IrMnCoSi (F-43m)

This crystal was derived from RuFeCoSi (F-43m; itself made from Co2FeSi by substitution) by replacing Fe by Mn, then replacing Ru by Ir.

The geometry is from PBEsol (our DFT code, 420 eV cutoff) under symmetry constraints. Single-point runs followed with all-electron LDA (VWN) (FLEUR). Values from the machine-learned potential MACE-MPA-0 and r2SCAN (our DFT code) follow a separate relaxation.

Computing times, on virtual CPUs of a shared Intel Xeon (Granite Rapids) server
Method | k-points | One run
PBEsol (our DFT code) | 12×12×12 | 80 s on 1 CPU
LDA (VWN) (FLEUR) | 12×12×12 | not given
r2SCAN (our DFT code) | 12×12×12 | 2.1 min on 1 CPU
MACE-MPA-0 | n/a | under 1 s on 1 CPU
One run is the wall time to compute the 4-atom cell from scratch, at fixed geometry with those k-points, plus any analysis of its bands, orbitals and charges, which differs between methods.

The density of states is a broadened average over interpolated bands, and can be 20% or more from the value at the Fermi level itself. The orbitals' densities at the program's own Fermi level add up to more than the PBEsol density of states. Two such values in three are over 10% too low, and some by half. The formation energy's elemental references include antiferromagnetic fcc Mn. Bulk IrMnCoSi was computed with parallel spins. At its relaxed geometry under PBEsol, one antiparallel start ends about 95 meV per magnetic atom higher, and no other order was tried.

Property | Method and value
Formation energy (eV/atom) | PBEsol gives −0.425, MACE-MPA-0 gives −0.433, r2SCAN gives −0.579
Spin moment per atom (μB) | PBEsol gives 1.25, r2SCAN gives 1.25, LDA (VWN) gives 1.25
Volume per atom (Å³) | PBEsol gives 12.14, MACE-MPA-0 gives 12.50, r2SCAN gives 12.36
Bulk modulus (GPa) | PBEsol gives 254, MACE-MPA-0 gives 227
Density of states at E_F (states/eV per atom) | PBEsol gives 0.26, r2SCAN gives 0.22, LDA (VWN) gives 0.33
Shear modulus (GPa) | PBEsol gives 88, MACE-MPA-0 gives 69

It has no band gap in PBEsol, and the states at the Fermi level are mainly Ir d, Mn d and Co d.

At 0 K, PBEsol finds no imaginary vibration at the zone centre.

The crystal is cubic (F-43m). Its primitive cell in POSCAR format:
IrMnCoSi
1.0
0 2.8958 2.8958
2.8958 0 2.8958
2.8958 2.8958 0
Si Mn Co Ir
1 1 1 1
Direct
0.5 0.5 0.5
0 0 0
0.75 0.75 0.75
0.25 0.25 0.25